Hexagonal Zr2Mo3N5 from first principles

This crystal was derived from W2Mo3N5 (P-6m2; itself made from MoN by substitution) by replacing W by Zr.

Method
The geometry is from PBEsol (our DFT code, 420 eV cutoff) under symmetry constraints. Values from the machine-learned potential PET-MAD-S 1.6 and r2SCAN (our DFT code) follow a separate relaxation.

Computing times, on virtual CPUs of a shared AMD EPYC server
Method | k-points | One run
PBEsol (our DFT code) | 12×12×2 | 31 s on 1 CPU
r2SCAN (our DFT code) | 12×12×2 | 56 s on 1 CPU
TM (VASP) | 12×12×2 | not given
HSE06 (our DFT code) | 11×11×2 | 58 s on 4 CPUs
HSE12s (our DFT code) | 11×11×2 | 2 min on 4 CPUs
PET-MAD-S 1.6 | n/a | under 1 s on 1 CPU
One run is the wall time to compute the 10-atom cell from scratch, at fixed geometry with those k-points, plus any analysis of its bands, orbitals and charges, which differs between methods.

The resistivity is only the part that phonons cause in a perfect, ordered crystal, by the Boltzmann equation with harmonic phonons and no thermal expansion. In tests, half of 74 compounds measured 1.1 to 2 times r2SCAN's value, or 1.2 to 2.1 times PBEsol's, in part from their defects. A quarter measured more, carbides often several times as much, and a few about a third less than was computed. The mean over directions is the inverse of the mean conductivity, and is near a polycrystal's value.

Properties
Property | PBEsol | PET-MAD-S 1.6 | r2SCAN
Formation energy (eV/atom) | −0.906 | −0.878 | −0.849
Volume per atom (Å³) | 10.69 | 10.97 | 10.91
Resistivity from phonons at 300 K (mean over directions), in μΩ cm | 42.6 | n/a | 48.4
Bulk modulus (GPa) | 313 | 248 | n/a

It has no band gap in PBEsol, and the states at the Fermi level are mainly Mo d and Zr d. It has none in HSE06 or HSE12s either.

Stability
At 0 K, PBEsol finds no imaginary vibration in a supercell of 500 atoms.

Structure
The crystal is hexagonal (P-6m2). Its primitive cell in extended XYZ format, in Å:
10
Lattice="2.9431 0 0 -1.4715 2.5488 0 0 0 14.2531" pbc="T T T"
N 1.472 0.85 10.198
N 1.472 0.85 12.886
N 1.472 0.85 1.367
N 1.472 0.85 4.056
N 1.472 0.85 7.127
Mo 0 0 11.499
Mo 0 0 0
Mo 0 0 2.754
Zr 0 0 8.599
Zr 0 0 5.655